Trigonal TiCo2Al3 from first principles

TiCo2Al3 was modelled from TiNi2Al3 (P-3m1; itself made from Al by substitution) by replacing Ni by Co.

How was it computed?
Structure relaxed by PBE in the program VASP. Relaxed separately: the machine-learned potential MACE-MPA-0.

Computing times, on virtual CPUs of a shared server
Method | k-points | One run
PBE (VASP) | 15×15×3 | 3.9 min on 1 CPU
MACE-MPA-0 | n/a | under 1 s on 1 CPU
One run is the wall time to compute the 6-atom cell from scratch, at fixed geometry with those k-points, plus any analysis of its bands, orbitals and charges, which differs between methods.

The density of states is a broadened average over interpolated bands, and can be 20% or more from the value at the Fermi level itself. Bulk TiCo2Al3 was computed with parallel spins. At its relaxed geometry under PBE, the lower of two antiparallel starts ends within 15 meV per magnetic atom, so the true order is left open.

Where are the atoms?
The crystal is trigonal (P-3m1). Its primitive cell in JSON:
{"lattice_angstrom": [[1.3865, -2.4015, 0.0], [1.3865, 2.4015, 0.0], [0.0, 0.0, 12.424]], "species": ["Al", "Al", "Al", "Ti", "Co", "Co"], "fractional": [[0.0, 0.0, 0.5], [0.3333, 0.6667, 0.8064], [0.6667, 0.3333, 0.1936], [0.0, 0.0, 0.0], [0.3333, 0.6667, 0.3459], [0.6667, 0.3333, 0.6541]]}

What does the calculation predict?
Formation energy (eV/atom): PBE gives −0.203, MACE-MPA-0 gives −0.209
Spin moment per atom (μB): PBE gives 0.18
Volume per atom (Å³): PBE gives 13.79, MACE-MPA-0 gives 13.68
Bulk modulus (GPa): MACE-MPA-0 gives 108
Density of states at E_F (states/eV per atom): PBE gives 0.87

It has no band gap in PBE, and the states at the Fermi level are mainly Co d and Ti d.

What is known of its stability?
At 0 K, MACE-MPA-0 finds it unstable, with imaginary vibration in a supercell of 24 atoms (down to 42i cm⁻¹).